Relaxed structures: ScGe2

One point defect at a time was put into ScGe2: Sc vacancy; Ge vacancy (site 1 of 3); Ge vacancy (site 2 of 3). The perfect cell has 48 atoms. Its lattice was held, and the atoms relaxed.

A neutral Sc vacancy in ScGe2 (C2/c), 48-atom cell, relaxed in r2SCAN:
47
Lattice="0 -7.6527 0 7.6527 0 0 -1.9132 -1.9132 15.0675" pbc="T T T"
Ge 0 -7.648 0.016
Ge 3.83 -7.649 0.006
Ge 1.913 -5.741 0.002
Ge 5.74 -5.741 0.015
Ge -0.001 -3.83 0.018
Ge 3.829 -3.831 0.017
Ge 1.914 -1.909 0.054
Sc 5.736 -7.699 2.239
Sc 1.916 -7.605 2.241
Sc 1.912 -3.875 2.238
Sc 5.741 -3.78 2.237
Ge -0.049 -5.741 2.99
Ge 3.874 -5.739 2.99
Ge 0.027 -1.912 3.015
Ge 3.799 -1.914 3.017
Ge -0.104 -7.593 4.664
Ge 3.927 -7.593 4.661
Ge -0.101 -3.884 4.657
Ge 3.927 -3.886 4.66
Sc 1.913 -5.739 5.314
Sc 1.913 -1.913 5.301
Sc 5.739 -1.913 5.317
Ge 5.737 -7.617 7.392
Ge 5.741 -3.862 7.391
Ge 1.913 -7.663 7.499
Ge 0.005 -5.739 7.53
Ge 3.818 -5.741 7.529
Ge 1.911 -3.816 7.498
Ge 0.003 -1.914 7.539
Ge 3.822 -1.913 7.54
Sc 0 -7.637 9.733
Sc 3.828 -7.636 9.73
Sc -0.001 -3.842 9.732
Sc 3.829 -3.842 9.726
Ge 1.913 -5.738 10.445
Ge 1.914 -1.914 10.441
Ge 5.74 -1.914 10.358
Ge 5.74 -5.739 10.467
Ge 0.005 -5.737 12.142
Ge 3.823 -5.74 12.135
Ge -0.019 -1.916 12.086
Ge 3.847 -1.913 12.081
Sc 1.91 -7.664 12.842
Sc 5.743 -7.653 12.845
Sc 1.916 -3.816 12.855
Sc 5.738 -3.827 12.859
Ge 3.826 -3.825 15.066

A neutral Sc vacancy in ScGe2 (C2/c), 48-atom cell, relaxed in PBEsol:
47
Lattice="0 -7.635 0 7.635 0 0 -1.9088 -1.9088 14.6271" pbc="T T T"
Ge 0 -7.633 0.017
Ge 3.819 -7.634 0.007
Ge 1.909 -5.729 0.003
Ge 5.727 -5.728 0.005
Ge 0 -3.82 0.017
Ge 3.819 -3.82 0.02
Ge 1.91 -1.906 0.047
Sc 5.722 -7.675 2.203
Sc 1.912 -7.598 2.219
Sc 1.908 -3.854 2.215
Sc 5.727 -3.777 2.201
Ge -0.045 -5.728 2.827
Ge 3.861 -5.725 2.826
Ge 0.023 -1.907 2.88
Ge 3.795 -1.91 2.882
Ge -0.11 -7.56 4.582
Ge 3.926 -7.56 4.579
Ge -0.108 -3.891 4.576
Ge 3.928 -3.893 4.578
Sc 1.908 -5.726 5.123
Sc 1.909 -1.91 5.113
Sc 5.726 -1.908 5.134
Ge 5.727 -7.616 7.221
Ge -0.015 -5.724 7.247
Ge 3.83 -5.729 7.242
Ge 5.725 -3.834 7.221
Ge 1.906 -7.647 7.297
Ge 1.909 -3.805 7.297
Ge 0.011 -1.91 7.308
Ge 3.806 -1.906 7.308
Sc -0.007 -7.621 9.478
Sc 3.826 -7.621 9.475
Sc -0.007 -3.831 9.479
Sc 3.826 -3.832 9.473
Ge 5.726 -1.91 10.027
Ge 1.909 -5.726 10.067
Ge 5.727 -5.726 10.114
Ge 1.909 -1.909 10.081
Ge 0.007 -5.725 11.837
Ge 3.812 -5.727 11.834
Ge -0.013 -1.91 11.797
Ge 3.831 -1.908 11.795
Sc 1.906 -7.642 12.432
Sc 5.73 -7.634 12.437
Sc 1.909 -3.811 12.443
Sc 5.726 -3.818 12.448
Ge 3.817 -3.817 14.624

A neutral Ge vacancy (site 1 of 3) in ScGe2 (C2/c), 48-atom cell, relaxed in r2SCAN:
47
Lattice="0 -7.6527 0 7.6527 0 0 -1.9132 -1.9132 15.0675" pbc="T T T"
Ge 3.824 -7.65 0
Ge 1.91 -5.736 0
Ge 0 -3.826 0
Ge 3.826 -3.829 0.003
Ge 1.914 -1.916 0.006
Ge 5.739 -1.913 0
Sc 1.915 -7.652 2.221
Sc 5.739 -7.652 2.201
Sc 1.915 -3.827 2.244
Sc 5.739 -3.826 2.213
Ge -0.005 -5.733 2.956
Ge 3.833 -5.732 2.958
Ge -0.005 -1.919 2.956
Ge 3.833 -1.919 2.961
Ge 0.005 -7.652 4.617
Ge 3.821 -7.652 4.619
Ge -0.021 -3.826 4.663
Ge 3.847 -3.826 4.668
Sc 5.74 -5.774 5.331
Sc 1.913 -5.738 5.309
Sc 1.913 -1.914 5.307
Sc 5.74 -1.877 5.329
Ge 1.913 -7.652 7.534
Ge 0.002 -5.742 7.534
Ge 3.825 -5.742 7.535
Ge 1.913 -3.826 7.504
Ge 0.003 -1.912 7.533
Ge 3.826 -1.912 7.534
Ge 5.739 -7.653 7.564
Sc 0.034 -3.827 9.737
Sc 3.791 -3.827 9.739
Sc -0.001 -7.652 9.758
Sc 3.827 -7.652 9.76
Ge 5.74 -5.719 10.404
Ge 1.912 -1.908 10.449
Ge 5.74 -1.934 10.399
Ge 1.913 -5.745 10.45
Ge -0.007 -5.734 12.111
Ge 3.832 -5.735 12.112
Ge -0.007 -1.92 12.109
Ge 3.833 -1.92 12.107
Sc 1.912 -7.655 12.847
Sc 5.74 -7.655 12.823
Sc 1.913 -3.826 12.866
Sc 5.74 -3.826 12.855
Ge 3.829 -7.654 15.062
Ge -1.911 -1.912 15.064

A neutral Ge vacancy (site 1 of 3) in ScGe2 (C2/c), 48-atom cell, relaxed in PBEsol:
47
Lattice="0 -7.635 0 7.635 0 0 -1.9088 -1.9088 14.6271" pbc="T T T"
Ge 3.815 -7.633 0
Ge 1.905 -5.723 0
Ge 0 -3.817 0
Ge 3.817 -3.82 0.006
Ge 1.91 -1.913 0.007
Ge 5.725 -1.908 0
Sc 1.91 -7.633 2.189
Sc 5.727 -7.634 2.173
Sc 1.91 -3.818 2.215
Sc 5.727 -3.818 2.183
Ge -0.004 -5.724 2.816
Ge 3.823 -5.724 2.814
Ge -0.004 -1.91 2.812
Ge 3.823 -1.91 2.816
Ge 0.002 -7.634 4.547
Ge 3.816 -7.633 4.547
Ge -0.008 -3.817 4.574
Ge 3.826 -3.818 4.575
Sc 1.909 -5.73 5.121
Sc 5.726 -5.74 5.144
Sc 1.909 -1.904 5.118
Sc 5.727 -1.892 5.14
Ge 1.909 -7.635 7.314
Ge 5.726 -7.635 7.34
Ge -0.026 -5.7 7.314
Ge 3.844 -5.7 7.314
Ge 1.909 -3.817 7.287
Ge -0.027 -1.935 7.313
Ge 3.847 -1.938 7.314
Sc 0.004 -7.635 9.506
Sc 3.812 -7.635 9.509
Sc 0.014 -3.817 9.483
Sc 3.801 -3.818 9.487
Ge 1.908 -5.728 10.08
Ge 5.726 -5.719 10.054
Ge 1.907 -1.907 10.08
Ge 5.726 -1.917 10.052
Ge -0.002 -5.722 11.811
Ge 3.819 -5.722 11.815
Ge -0.003 -1.914 11.813
Ge 3.819 -1.914 11.811
Sc 1.907 -7.636 12.438
Sc 5.727 -7.636 12.412
Sc 5.727 -3.818 12.445
Sc 1.908 -3.818 12.454
Ge 3.821 -7.637 14.621
Ge -1.907 -1.908 14.621

A neutral Ge vacancy (site 2 of 3) in ScGe2 (C2/c), 48-atom cell, relaxed in r2SCAN:
47
Lattice="0 -7.6527 0 7.6527 0 0 -1.9132 -1.9132 15.0675" pbc="T T T"
Ge 1.905 -5.746 0.001
Ge 5.746 -5.746 0
Ge 0 -3.826 0.015
Ge 3.826 -3.826 0
Ge 1.906 -1.906 0
Ge 5.746 -1.905 -0.001
Sc 1.961 -7.653 2.219
Sc 5.693 -7.653 2.219
Sc 1.911 -3.826 2.223
Sc 5.742 -3.826 2.222
Ge 0.001 -5.767 2.888
Ge 3.827 -5.732 2.932
Ge 0 -1.886 2.885
Ge 3.827 -1.92 2.931
Ge -0.002 -7.653 4.594
Ge 3.827 -7.652 4.621
Ge -0.002 -3.827 4.554
Ge 3.827 -3.826 4.614
Sc 1.912 -5.738 5.316
Sc 5.74 -5.739 5.312
Sc 1.912 -1.915 5.314
Sc 5.74 -1.914 5.313
Ge 1.909 -7.651 7.538
Ge 5.746 -7.66 7.534
Ge -0.005 -5.733 7.527
Ge 3.831 -5.744 7.534
Ge 1.916 -3.829 7.534
Ge 5.737 -3.822 7.529
Ge 0.007 -1.921 7.534
Ge 3.82 -1.908 7.54
Sc 0.001 -7.654 9.754
Sc 3.826 -7.654 9.755
Sc 0.001 -3.825 9.753
Sc 3.825 -3.825 9.752
Ge 5.739 -5.74 10.447
Ge 1.913 -5.74 10.454
Ge 1.913 -1.911 10.514
Ge 5.74 -1.912 10.473
Ge 0.007 -5.74 12.137
Ge 3.819 -5.74 12.135
Ge -0.027 -1.913 12.182
Ge 3.853 -1.914 12.18
Sc 1.913 -7.655 12.845
Sc 5.74 -7.606 12.849
Sc 5.74 -3.874 12.849
Sc 1.913 -3.824 12.845
Ge 1.912 -1.913 15.052

A neutral Ge vacancy (site 2 of 3) in ScGe2 (C2/c), 48-atom cell, relaxed in PBEsol:
47
Lattice="0 -7.635 0 7.635 0 0 -1.9088 -1.9088 14.6271" pbc="T T T"
Ge 1.876 -5.757 0.001
Ge 5.759 -5.759 0
Ge 0 -3.816 0.017
Ge 3.818 -3.818 0
Ge 1.878 -1.878 0
Ge 5.757 -1.876 -0.001
Sc 1.94 -7.635 2.19
Sc 5.696 -7.634 2.188
Sc 1.908 -3.817 2.191
Sc 5.728 -3.818 2.19
Ge 0.001 -5.745 2.746
Ge 0 -1.889 2.741
Ge 3.818 -5.718 2.774
Ge 3.819 -1.917 2.771
Ge 0 -7.635 4.51
Ge 3.818 -7.635 4.524
Ge -0.001 -3.817 4.486
Ge 3.818 -3.817 4.52
Sc 1.91 -5.726 5.123
Sc 5.724 -5.727 5.123
Sc 1.91 -1.909 5.125
Sc 5.724 -1.908 5.122
Ge 1.903 -7.63 7.317
Ge 5.732 -7.641 7.314
Ge -0.005 -5.721 7.306
Ge 3.822 -5.731 7.314
Ge 1.913 -3.822 7.314
Ge 5.722 -3.812 7.31
Ge 0.005 -1.914 7.314
Ge 3.812 -1.904 7.321
Sc -0.001 -7.633 9.505
Sc 3.818 -7.633 9.504
Sc 0 -3.819 9.503
Sc 3.818 -3.819 9.504
Ge 1.908 -5.726 10.107
Ge 5.727 -5.727 10.103
Ge 1.908 -1.908 10.141
Ge 5.726 -1.908 10.118
Ge 0.008 -5.727 11.856
Ge 3.809 -5.727 11.853
Ge -0.02 -1.909 11.886
Ge 3.837 -1.91 11.882
Sc 1.909 -7.637 12.437
Sc 5.726 -7.605 12.439
Sc 1.908 -3.817 12.436
Sc 5.726 -3.849 12.438
Ge 1.907 -1.908 14.61
